Relaxed structures: Ba3SbO6

In Ba3SbO6, one Sb atom in 4 was replaced by Si, Sn or Bi. All runs used one cell of 40 atoms, in which the atoms and the lattice relaxed.

Ba3SbO6 (R-3), relaxed in r2SCAN+SOC (our DFT code):
{"group": "R-3", "cell": {"a": 6.388, "c": 14.85}, "sites": [["Ba", "3a", 0, 0, 0], ["Ba", "6c", 0, 0, 0.2597], ["O", "18f", 0.052, 0.2759, 0.578], ["Sb", "3b", 0, 0, 0.5]]}

Ba3SbO6 (R-3), relaxed in HSE06 (our DFT code):
{"group": "R-3", "cell": {"a": 6.382, "c": 14.827}, "sites": [["Ba", "3a", 0, 0, 0], ["Ba", "6c", 0, 0, 0.2614], ["O", "18f", 0.05, 0.2743, 0.5781], ["Sb", "3b", 0, 0, 0.5]]}

Ba3SbO6 (R-3), relaxed in rev-vdW-DF2 (CP2K):
{"group": "R-3", "cell": {"a": 6.488, "c": 15.098}, "sites": [["Ba", "3a", 0, 0, 0], ["Ba", "6c", 0, 0, 0.2595], ["O", "18f", 0.0541, 0.4416, 0.2454], ["Sb", "3b", 0, 0, 0.5]]}

Si substituting for Sb in Ba3SbO6 (R-3), 1 in 4, relaxed in r2SCAN (our DFT code):
{"group": "R3", "cell": {"a": 12.676, "c": 14.746}, "sites": [["Ba", "3a", 0, 0, 0.2567], ["Ba", "3a", 0, 0, 0.7422], ["Ba", "3a", 0, 0, 0.9995], ["Ba", "9b", 0.0016, 0.4994, 0.2584], ["Ba", "9b", 0.1662, 0.8311, 0.0736], ["Ba", "9b", 0.1667, 0.8332, 0.3326], ["O", "9b", 0.0236, 0.2191, 0.7577], ["O", "9b", 0.0281, 0.637, 0.4177], ["O", "9b", 0.0337, 0.1275, 0.43], ["O", "9b", 0.052, 0.8564, 0.9111], ["O", "9b", 0.0577, 0.3615, 0.9143], ["O", "9b", 0.1274, 0.0936, 0.5686], ["O", "9b", 0.138, 0.6904, 0.9078], ["O", "9b", 0.1895, 0.4709, 0.7541], ["Sb", "9b", 0.1666, 0.3333, 0.8327], ["Si", "3a", 0, 0, 0.4993]]}

Si substituting for Sb in Ba3SbO6 (R-3), 1 in 4, relaxed in PBEsol (our DFT code):
{"group": "R3", "cell": {"a": 12.609, "c": 14.612}, "sites": [["Ba", "3a", 0, 0, 0.2597], ["Ba", "3a", 0, 0, 0.7391], ["Ba", "3a", 0, 0, 0.9994], ["Ba", "9b", 0.0021, 0.5003, 0.2593], ["Ba", "9b", 0.1667, 0.8333, 0.3327], ["Ba", "9b", 0.167, 0.8315, 0.0727], ["O", "9b", 0.0239, 0.217, 0.7557], ["O", "9b", 0.0267, 0.6385, 0.4175], ["O", "9b", 0.0316, 0.1279, 0.4291], ["O", "9b", 0.0508, 0.8552, 0.9128], ["O", "9b", 0.0549, 0.36, 0.9145], ["O", "9b", 0.1279, 0.0963, 0.5696], ["O", "9b", 0.1403, 0.6906, 0.9097], ["O", "9b", 0.1884, 0.471, 0.7525], ["Sb", "9b", 0, 0.5, 0.4993], ["Si", "3a", 0, 0, 0.4993]]}

Si substituting for Sb in Ba3SbO6 (R-3), 1 in 4, relaxed in HSE06 (our DFT code):
{"group": "R3", "cell": {"a": 12.682, "c": 14.698}, "sites": [["Ba", "3a", 0, 0, 0.2593], ["Ba", "3a", 0, 0, 0.7393], ["Ba", "3a", 0, 0, 0.9994], ["Ba", "9b", 0.0025, 0.5032, 0.7385], ["Ba", "9b", 0.166, 0.3361, 0.5935], ["Ba", "9b", 0.1666, 0.8332, 0.3326], ["O", "9b", 0.0246, 0.2184, 0.757], ["O", "9b", 0.0285, 0.6378, 0.4188], ["O", "9b", 0.0311, 0.1255, 0.4303], ["O", "9b", 0.0539, 0.8567, 0.9129], ["O", "9b", 0.0572, 0.3619, 0.9132], ["O", "9b", 0.1254, 0.0948, 0.5685], ["O", "9b", 0.1398, 0.6915, 0.9084], ["O", "9b", 0.1899, 0.4695, 0.7525], ["Sb", "9b", 0.1666, 0.3333, 0.8327], ["Si", "3a", 0, 0, 0.4993]]}

Sn substituting for Sb in Ba3SbO6 (R-3), 1 in 4, relaxed in r2SCAN (our DFT code):
{"group": "R-3", "cell": {"a": 12.8, "c": 14.883}, "sites": [["Ba", "3a", 0, 0, 0], ["Ba", "6c", 0, 0, 0.2617], ["Ba", "9e", 0, 0.5, 0], ["Ba", "18f", 0.0002, 0.4993, 0.7406], ["O", "18f", 0.0258, 0.1421, 0.4195], ["O", "18f", 0.0258, 0.6389, 0.4237], ["O", "18f", 0.0301, 0.2218, 0.7547], ["O", "18f", 0.0559, 0.8602, 0.9116], ["Sb", "9d", 0, 0.5, 0.5], ["Sn", "3b", 0, 0, 0.5]]}

Sn substituting for Sb in Ba3SbO6 (R-3), 1 in 4, relaxed in PBEsol (our DFT code):
{"group": "R-3", "cell": {"a": 12.72, "c": 14.773}, "sites": [["Ba", "3a", 0, 0, 0], ["Ba", "6c", 0, 0, 0.263], ["Ba", "9e", 0, 0.5, 0], ["Ba", "18f", 0.0001, 0.5009, 0.261], ["O", "18f", 0.0243, 0.6394, 0.4224], ["O", "18f", 0.0247, 0.1424, 0.4182], ["O", "18f", 0.0295, 0.2199, 0.7535], ["O", "18f", 0.0538, 0.8587, 0.9128], ["Sb", "9d", 0, 0.5, 0.5], ["Sn", "3b", 0, 0, 0.5]]}

Sn substituting for Sb in Ba3SbO6 (R-3), 1 in 4, relaxed in HSE06 (our DFT code):
{"group": "R-3", "cell": {"a": 12.801, "c": 14.862}, "sites": [["Ba", "3a", 0, 0, 0], ["Ba", "6c", 0, 0, 0.264], ["Ba", "9e", 0, 0.5, 0], ["Ba", "18f", 0.003, 0.5004, 0.7382], ["O", "18f", 0.0206, 0.1389, 0.4186], ["O", "18f", 0.0257, 0.6393, 0.4247], ["O", "18f", 0.0313, 0.2219, 0.7542], ["O", "18f", 0.0574, 0.8605, 0.9126], ["Sb", "9d", 0, 0.5, 0.5], ["Sn", "3b", 0, 0, 0.5]]}

Bi substituting for Sb in Ba3SbO6 (R-3), 1 in 4, relaxed in r2SCAN (our DFT code):
{"group": "R-3", "cell": {"a": 12.832, "c": 14.931}, "sites": [["Ba", "3a", 0, 0, 0], ["Ba", "6c", 0, 0, 0.2594], ["Ba", "9e", 0, 0.5, 0], ["Ba", "18f", 0.0028, 0.5012, 0.7396], ["Bi", "3b", 0, 0, 0.5], ["O", "18f", 0.023, 0.1427, 0.4179], ["O", "18f", 0.0259, 0.6387, 0.424], ["O", "18f", 0.0307, 0.2227, 0.7545], ["O", "18f", 0.0567, 0.8617, 0.9112], ["Sb", "9d", 0, 0.5, 0.5]]}

Bi substituting for Sb in Ba3SbO6 (R-3), 1 in 4, relaxed in PBEsol (our DFT code):
{"group": "R-3", "cell": {"a": 12.759, "c": 14.821}, "sites": [["Ba", "3a", 0, 0, 0], ["Ba", "6c", 0, 0, 0.2604], ["Ba", "9e", 0, 0.5, 0], ["Ba", "18f", 0.0027, 0.5013, 0.738], ["Bi", "3b", 0, 0, 0.5], ["O", "18f", 0.0217, 0.143, 0.4166], ["O", "18f", 0.0244, 0.6389, 0.4223], ["O", "18f", 0.0298, 0.2207, 0.7535], ["O", "18f", 0.0544, 0.86, 0.9122], ["Sb", "9d", 0, 0.5, 0.5]]}

Bi substituting for Sb in Ba3SbO6 (R-3), 1 in 4, relaxed in r2SCAN+SOC (our DFT code):
{"group": "R-3", "cell": {"a": 12.825, "c": 14.918}, "sites": [["Ba", "3a", 0, 0, 0], ["Ba", "6c", 0, 0, 0.2592], ["Ba", "9e", 0, 0.5, 0], ["Ba", "18f", 0.0025, 0.501, 0.7396], ["Bi", "3b", 0, 0, 0.5], ["O", "18f", 0.0239, 0.1432, 0.418], ["O", "18f", 0.0256, 0.6386, 0.4238], ["O", "18f", 0.0307, 0.2225, 0.7544], ["O", "18f", 0.0563, 0.8614, 0.9111], ["Sb", "9d", 0, 0.5, 0.5]]}

Bi substituting for Sb in Ba3SbO6 (R-3), 1 in 4, relaxed in HSE06 (our DFT code):
{"group": "R-3", "cell": {"a": 12.806, "c": 14.904}, "sites": [["Ba", "3a", 0, 0, 0], ["Ba", "6c", 0, 0, 0.2609], ["Ba", "9e", 0, 0.5, 0], ["Ba", "18f", 0.0001, 0.4995, 0.738], ["Bi", "3b", 0, 0, 0.5], ["O", "18f", 0.0241, 0.6371, 0.4231], ["O", "18f", 0.0271, 0.1437, 0.4181], ["O", "18f", 0.0314, 0.222, 0.7546], ["O", "18f", 0.0551, 0.8591, 0.9109], ["Sb", "9d", 0, 0.5, 0.5]]}

Bi substituting for Sb in Ba3SbO6 (R-3), 1 in 4, relaxed in rev-vdW-DF2 (CP2K):
{"group": "R-3", "cell": {"a": 13.03, "c": 15.17}, "sites": [["Ba", "3a", 0, 0, 0], ["Ba", "6c", 0, 0, 0.2594], ["Ba", "9e", 0, 0.5, 0], ["Ba", "18f", 0.003, 0.5012, 0.7397], ["Bi", "3b", 0, 0, 0.5], ["O", "18f", 0.0228, 0.1432, 0.4175], ["O", "18f", 0.026, 0.7193, 0.7569], ["O", "18f", 0.0289, 0.2211, 0.7537], ["O", "18f", 0.0557, 0.862, 0.9123], ["Sb", "9d", 0, 0.5, 0.5]]}
